Relaxed structures: In5GaP5As

In In5GaP5As, one In atom in 15 (site 1 of 5) was replaced by Al, Si or Zn. All runs used one cell of 36 atoms, in which the atoms and the lattice relaxed.

In5GaP5As (Cm), relaxed in r2SCAN:
{"group": "Cm", "cell": {"a": 15.384, "b": 4.131, "c": 9.887, "beta": 105.64}, "sites": [["As", "2a", 0.408, 0, 0.9417], ["Ga", "2a", 0.0578, 0.5, 0.113], ["In", "2a", 0.1107, 0.5, 0.7257], ["In", "2a", 0.2205, 0, 0.4429], ["In", "2a", 0.2734, 0, 0.0606], ["In", "2a", 0.391, 0.5, 0.7744], ["In", "2a", 0.4474, 0.5, 0.3814], ["P", "2a", 0.0145, 0, 0.6473], ["P", "2a", 0.0702, 0, 0.2488], ["P", "2a", 0.1734, 0.5, 0.993], ["P", "2a", 0.2352, 0.5, 0.5989], ["P", "2a", 0.348, 0, 0.3224]]}

In5GaP5As (Cm), relaxed in PBEsol:
{"group": "Cm", "cell": {"a": 15.31, "b": 4.113, "c": 9.84, "beta": 105.61}, "sites": [["As", "2a", 0.4079, 0, 0.9416], ["Ga", "2a", 0.0579, 0.5, 0.1134], ["In", "2a", 0.1107, 0.5, 0.7258], ["In", "2a", 0.2204, 0, 0.4432], ["In", "2a", 0.2733, 0, 0.0606], ["In", "2a", 0.391, 0.5, 0.7741], ["In", "2a", 0.4474, 0.5, 0.3811], ["P", "2a", 0.0146, 0, 0.6469], ["P", "2a", 0.0703, 0, 0.2489], ["P", "2a", 0.1734, 0.5, 0.9929], ["P", "2a", 0.2351, 0.5, 0.5989], ["P", "2a", 0.348, 0, 0.3225]]}

In5GaP5As (Cm), relaxed in HSE06:
{"group": "Cm", "cell": {"a": 15.377, "b": 4.131, "c": 9.883, "beta": 105.61}, "sites": [["As", "2a", 0.4078, 0, 0.9411], ["Ga", "2a", 0.0578, 0.5, 0.1132], ["In", "2a", 0.1107, 0.5, 0.7256], ["In", "2a", 0.2205, 0, 0.443], ["In", "2a", 0.2734, 0, 0.0606], ["In", "2a", 0.3908, 0.5, 0.7742], ["In", "2a", 0.4472, 0.5, 0.3817], ["P", "2a", 0.0146, 0, 0.6474], ["P", "2a", 0.0702, 0, 0.2496], ["P", "2a", 0.1737, 0.5, 0.9927], ["P", "2a", 0.2352, 0.5, 0.5986], ["P", "2a", 0.348, 0, 0.3223]]}

Al substituting for In (site 1 of 5) in In5GaP5As (Cm), 1 in 15, relaxed in r2SCAN:
36
Lattice="7.6631 -6.1678 0.001 7.6631 6.1678 0.001 -2.654 0 9.4738" pbc="T T T"
In 11.683 -2.042 0.556
In 4.024 0 0.576
In 11.683 2.042 0.556
Ga 8.267 0 1.034
Ga 8.248 -4.111 1.075
Ga 8.248 4.111 1.075
P 8.085 -2.047 2.351
P 0.411 0 2.358
P 8.085 2.047 2.351
P 4.465 -4.113 3.061
P 4.475 0 3.057
P 4.465 4.113 3.061
In 5.853 -2.046 3.631
In 13.504 0 3.617
In 5.853 2.046 3.631
In 9.846 -2.037 4.222
In 2.199 0 4.197
In 9.846 2.037 4.222
P 2.027 -2.055 5.681
P 9.555 0 5.746
P 2.027 2.055 5.681
P -1.511 0 6.14
P 6.247 -1.944 6.166
P 6.247 1.944 6.166
In 7.433 -4.09 6.877
Al 7.432 0 6.865
In 7.433 4.09 6.877
In 3.975 -2.038 7.328
In 11.563 0 7.338
In 3.975 2.038 7.328
As 3.759 -4.1 8.917
As 3.743 0 8.926
As 3.759 4.1 8.917
P 7.671 0 9.264
P 0.019 -2.057 9.41
P 0.019 2.057 9.41

Al substituting for In (site 1 of 5) in In5GaP5As (Cm), 1 in 15, relaxed in PBEsol:
36
Lattice="7.6274 -6.1428 0.0025 7.6274 6.1428 0.0025 -2.6398 0 9.4328" pbc="T T T"
In 11.627 -2.033 0.557
In 4.002 0 0.574
In 11.627 2.033 0.557
Ga 8.23 0 1.038
Ga 8.21 -4.094 1.076
Ga 8.21 4.094 1.076
P 8.05 -2.039 2.344
P 0.411 0 2.349
P 8.05 2.039 2.344
P 4.444 -4.096 3.049
P 4.454 0 3.046
P 4.444 4.096 3.049
In 5.827 -2.038 3.613
In 13.443 0 3.601
In 5.827 2.038 3.613
In 9.8 -2.029 4.208
In 2.188 0 4.182
In 9.8 2.029 4.208
P 2.018 -2.046 5.658
P 9.515 0 5.722
P 2.018 2.046 5.658
P 6.219 -1.94 6.135
P -1.501 0 6.11
P 6.219 1.94 6.135
In 7.398 -4.074 6.849
Al 7.398 0 6.839
In 7.398 4.074 6.849
In 3.959 -2.03 7.294
In 11.512 0 7.306
In 3.959 2.03 7.294
As 3.742 -4.083 8.879
As 3.727 0 8.889
As 3.742 4.083 8.879
P 7.639 0 9.231
P 0.021 -2.049 9.369
P 0.021 2.049 9.369

Al substituting for In (site 1 of 5) in In5GaP5As (Cm), 1 in 15, relaxed in HSE06:
36
Lattice="7.659 -6.1688 0.0023 7.659 6.1688 0.0023 -2.6509 0 9.4715" pbc="T T T"
In 11.677 -2.043 0.559
In 4.021 0 0.577
In 11.677 2.043 0.559
Ga 8.263 0 1.039
Ga 8.243 -4.111 1.078
Ga 8.243 4.111 1.078
P 8.079 -2.048 2.359
P 0.409 0 2.365
P 8.079 2.048 2.359
P 4.464 -4.114 3.06
P 4.473 0 3.056
P 4.464 4.114 3.06
In 5.846 -2.046 3.634
In 13.493 0 3.622
In 5.846 2.046 3.634
In 9.842 -2.038 4.223
In 2.199 0 4.198
In 9.842 2.038 4.223
P 2.028 -2.055 5.678
P 9.556 0 5.742
P 2.028 2.055 5.678
P -1.508 0 6.14
P 6.244 -1.946 6.166
P 6.244 1.946 6.166
In 7.431 -4.09 6.876
Al 7.431 0 6.865
In 7.431 4.09 6.876
In 3.972 -2.038 7.325
In 11.557 0 7.337
In 3.972 2.038 7.325
As 3.757 -4.1 8.911
As 3.742 0 8.92
As 3.757 4.1 8.911
P 7.676 0 9.265
P 0.026 -2.057 9.406
P 0.026 2.057 9.406

Si substituting for In (site 1 of 5) in In5GaP5As (Cm), 1 in 15, relaxed in r2SCAN:
36
Lattice="7.6298 -6.2085 0.0207 7.6298 6.2085 0.0207 -2.6181 0 9.4561" pbc="T T T"
In 11.636 -2.069 0.576
In 3.987 0 0.59
In 11.636 2.069 0.576
Ga 8.23 0 1.045
Ga 8.207 -4.141 1.123
Ga 8.207 4.141 1.123
P 8.068 -2.055 2.343
P 0.415 0 2.348
P 8.068 2.055 2.343
P 4.451 -4.148 3.082
P 4.468 0 3.069
P 4.451 4.148 3.082
In 5.845 -2.05 3.628
In 13.456 0 3.649
In 5.845 2.05 3.628
In 9.78 -2.06 4.243
In 2.185 0 4.193
In 9.78 2.06 4.243
P 2.049 -2.065 5.67
P 2.049 2.065 5.67
P 9.449 0 5.791
P -1.509 0 6.135
P 6.296 -1.888 6.195
P 6.296 1.888 6.195
In 7.429 -4.121 6.895
Si 7.404 0 6.881
In 7.429 4.121 6.895
In 3.983 -2.033 7.34
In 3.983 2.033 7.34
In 11.498 0 7.392
As 3.781 -4.114 8.909
As 3.743 0 8.927
As 3.781 4.114 8.909
P 7.68 0 9.18
P 0.041 -2.07 9.403
P 0.041 2.07 9.403

Si substituting for In (site 1 of 5) in In5GaP5As (Cm), 1 in 15, relaxed in PBEsol:
36
Lattice="7.5921 -6.1821 0.0251 7.5921 6.1821 0.0251 -2.5996 0 9.4158" pbc="T T T"
In 11.575 -2.061 0.582
In 3.963 0 0.592
In 11.575 2.061 0.582
Ga 8.194 0 1.048
Ga 8.165 -4.123 1.127
Ga 8.165 4.123 1.127
P 8.034 -2.045 2.339
P 0.417 0 2.341
P 8.034 2.045 2.339
P 4.431 -4.13 3.072
P 4.445 0 3.06
P 4.431 4.13 3.072
In 5.818 -2.041 3.613
In 13.391 0 3.64
In 5.818 2.041 3.613
In 9.732 -2.052 4.235
In 2.174 0 4.182
In 9.732 2.052 4.235
P 2.043 -2.056 5.651
P 2.043 2.056 5.651
P 9.413 0 5.771
P -1.497 0 6.106
P 6.27 -1.885 6.165
P 6.27 1.885 6.165
In 7.394 -4.104 6.872
Si 7.371 0 6.857
In 7.394 4.104 6.872
In 3.971 -2.022 7.307
In 3.971 2.022 7.307
In 11.445 0 7.367
As 3.767 -4.094 8.874
As 3.729 0 8.894
As 3.767 4.094 8.874
P 7.65 0 9.15
P 0.045 -2.062 9.364
P 0.045 2.062 9.364

Si substituting for In (site 1 of 5) in In5GaP5As (Cm), 1 in 15, relaxed in HSE06:
36
Lattice="7.6178 -6.2107 0.0169 7.6178 6.2107 0.0169 -2.6187 0 9.4429" pbc="T T T"
In 11.613 -2.07 0.572
In 3.986 0 0.586
In 11.613 2.07 0.572
Ga 8.225 0 1.048
Ga 8.196 -4.145 1.118
Ga 8.196 4.145 1.118
P 8.049 -2.06 2.338
P 8.049 2.06 2.338
P 0.408 0 2.351
P 4.436 -4.149 3.076
P 4.461 0 3.062
P 4.436 4.149 3.076
In 5.828 -2.055 3.619
In 13.423 0 3.639
In 5.828 2.055 3.619
In 9.759 -2.063 4.234
In 2.183 0 4.187
In 9.759 2.063 4.234
P 2.043 -2.065 5.662
P 2.043 2.065 5.662
P 9.437 0 5.773
P -1.508 0 6.129
P 6.285 -1.892 6.18
P 6.285 1.892 6.18
In 7.411 -4.122 6.88
Si 7.399 0 6.862
In 7.411 4.122 6.88
In 3.977 -2.034 7.322
In 3.977 2.034 7.322
In 11.478 0 7.375
As 3.766 -4.114 8.888
As 3.738 0 8.905
As 3.766 4.114 8.888
P 7.668 0 9.168
P 0.043 -2.069 9.388
P 0.043 2.069 9.388

Zn substituting for In (site 1 of 5) in In5GaP5As (Cm), 1 in 15, relaxed in r2SCAN:
36
Lattice="7.6669 -6.1441 0.0053 7.6669 6.1441 0.0053 -2.65 0 9.4834" pbc="T T T"
In 11.674 -2.009 0.566
In 4.036 0 0.574
In 11.674 2.009 0.566
Ga 8.255 -4.091 1.082
Ga 8.295 0 1.053
Ga 8.255 4.091 1.082
P 8.086 -2.042 2.37
P 0.412 0 2.364
P 8.086 2.042 2.37
P 4.472 -4.092 3.058
P 4.482 0 3.059
P 4.472 4.092 3.058
In 13.505 0 3.631
In 5.858 -2.045 3.668
In 5.858 2.045 3.668
In 9.866 -2.007 4.236
In 2.208 0 4.202
In 9.866 2.007 4.236
P 2.024 -2.052 5.692
P 2.024 2.052 5.692
P 9.56 0 5.76
P -1.5 0 6.144
P 6.249 -1.928 6.177
P 6.249 1.928 6.177
In 7.426 -4.054 6.882
Zn 7.451 0 6.896
In 7.426 4.054 6.882
In 3.993 -2.04 7.312
In 11.566 0 7.311
In 3.993 2.04 7.312
As 3.759 -4.091 8.933
As 3.763 0 8.94
As 3.759 4.091 8.933
P 7.671 0 9.283
P 0.026 -2.051 9.414
P 0.026 2.051 9.414

Zn substituting for In (site 1 of 5) in In5GaP5As (Cm), 1 in 15, relaxed in PBEsol:
36
Lattice="7.6298 -6.1151 0.0077 7.6298 6.1151 0.0077 -2.6342 0 9.4387" pbc="T T T"
In 11.616 -1.998 0.568
In 4.015 0 0.572
In 11.616 1.998 0.568
Ga 8.217 -4.072 1.083
Ga 8.258 0 1.055
Ga 8.217 4.072 1.083
P 8.049 -2.031 2.364
P 0.413 0 2.355
P 8.049 2.031 2.364
P 4.45 -4.072 3.047
P 4.461 0 3.047
P 4.45 4.072 3.047
In 13.442 0 3.616
In 5.832 -2.035 3.653
In 5.832 2.035 3.653
In 9.818 -1.997 4.222
In 2.197 0 4.186
In 9.818 1.997 4.222
P 2.015 -2.043 5.668
P 9.506 0 5.742
P 2.015 2.043 5.668
P 6.228 -1.91 6.149
P -1.49 0 6.112
P 6.228 1.91 6.149
In 7.388 -4.034 6.852
Zn 7.417 0 6.87
In 7.388 4.034 6.852
In 3.977 -2.03 7.275
In 11.511 0 7.275
In 3.977 2.03 7.275
As 3.743 -4.072 8.893
As 3.748 0 8.899
As 3.743 4.072 8.893
P 7.637 0 9.233
P 0.031 -2.042 9.368
P 0.031 2.042 9.368

Zn substituting for In (site 1 of 5) in In5GaP5As (Cm), 1 in 15, relaxed in HSE06:
36
Lattice="7.676 -6.1427 0.0006 7.676 6.1427 0.0006 -2.6589 0 9.4874" pbc="T T T"
In 11.691 -2.01 0.563
In 4.043 0 0.574
In 11.691 2.01 0.563
Ga 8.267 -4.09 1.076
Ga 8.305 0 1.053
Ga 8.267 4.09 1.076
P 8.09 -2.042 2.374
P 0.409 0 2.37
P 8.09 2.042 2.374
P 4.476 -4.09 3.057
P 4.483 0 3.059
P 4.476 4.09 3.057
In 13.52 0 3.625
In 5.861 -2.044 3.665
In 5.861 2.044 3.665
In 9.88 -2.009 4.226
In 2.209 0 4.201
In 9.88 2.009 4.226
P 2.019 -2.052 5.69
P 9.582 0 5.745
P 2.019 2.052 5.69
P -1.504 0 6.147
P 6.24 -1.94 6.173
P 6.24 1.94 6.173
In 7.432 -4.054 6.878
Zn 7.461 0 6.892
In 7.432 4.054 6.878
In 3.988 -2.041 7.306
In 11.581 0 7.296
In 3.988 2.041 7.306
As 3.753 -4.092 8.932
As 3.758 0 8.939
As 3.753 4.092 8.932
P 7.679 0 9.298
P 0.025 -2.051 9.416
P 0.025 2.051 9.416
